Relaxed structures: SiS2

In SiS2, every Si atom was replaced by Ge or Sn. Each began in the structure of SiS2, and the atoms and the lattice relaxed within its symmetry.

GeS2 (Pna21), relaxed in LDA (GPAW):
{"group": "Pna2_1", "cell": {"a": 5.975, "b": 7.502, "c": 5.83}, "sites": [["Ge", "4a", 0.0788, 0.1235, 0.0022], ["S", "4a", 0.0633, 0.1335, 0.385], ["S", "4a", 0.072, 0.6269, 0.3688]]}

SnS2 (Pna21), relaxed in LDA (GPAW):
{"group": "Pna2_1", "cell": {"a": 6.375, "b": 7.723, "c": 6.146}, "sites": [["S", "4a", 0.0585, 0.618, 0.3603], ["S", "4a", 0.0692, 0.1435, 0.3926], ["Sn", "4a", 0.0922, 0.1215, 0.0031]]}

GeS2 (Pna21), held on the lattice of SiS2, relaxed in LDA (GPAW):
{"group": "Pna2_1", "cell": {"a": 5.783, "b": 7.486, "c": 5.673}, "sites": [["Ge", "4a", 0.0876, 0.1223, 0.0006], ["S", "4a", 0.0536, 0.6236, 0.3645], ["S", "4a", 0.0632, 0.1355, 0.3909]]}
